Crystal record: Sr2Zr2O3S3 (Pmmm)

This crystal was modelled from Sr2Ti2O3S3 (Pmmm; itself made from BaTiO3 by substitution) by replacing Ti by Zr.

Quantum ESPRESSO relaxed the cell in PBE, with GBRV 1.5 ultrasoft PBE pseudopotentials, cutoffs of 45 Ry for the orbitals and 360 Ry for the density, and Gaussian smearing of 0.02 eV. That geometry also served for the hybrid HSE03 (VASP) and mBJ (VASP). A copy was also relaxed with the machine-learned potential SevenNet-l3i5.

Computing times, on virtual CPUs of a shared server
Method | k-points | One run
PBE (Quantum ESPRESSO) | 6×6×4 | 2 min on 8 CPUs
mBJ (VASP) | 6×6×4 | not given
HSE03 (VASP) | 3×3×2 | not given
SevenNet-l3i5 | n/a | under 1 s on 1 CPU
One run is the wall time to compute the 10-atom cell from scratch, at fixed geometry with those k-points, plus any analysis of its bands, orbitals and charges, which differs between methods.

A machine-learned potential finds that this structure, once disturbed, distorts and gains at least 162 meV per atom. The HSE03 k-mesh misses a band edge, which was reached by a step of 0.28 eV along the PBE bands. The formation energy's elemental references include the S8 molecule.

The crystal is orthorhombic, Pmmm (No. 47), with a = 4.741 Å, b = 5.140 Å, c = 8.140 Å. Its sites are O 2q (0, 0, 0.248), 1b (1/2, 0, 0); S 1e (0, 1/2, 0), 1g (0, 1/2, 1/2), 1d (1/2, 0, 1/2); Zr 1a (0, 0, 0), 1c (0, 0, 1/2); Sr 2t (1/2, 1/2, 0.244).

At 0 K, SevenNet-l3i5 finds it unstable, with imaginary vibration at the zone centre (down to 371i cm⁻¹).

Method | Band gap (eV) | Formation energy (eV/atom) | Volume per atom (Å³)
PBE | 0.96 | −2.342 | 19.84
HSE03 | 1.84 | n/a | n/a
SevenNet-l3i5 | n/a | −2.263 | 19.86
mBJ | 1.58 | n/a | n/a

In PBE the gap is indirect; the valence edge is mainly O p; the conduction edge is mainly Zr d.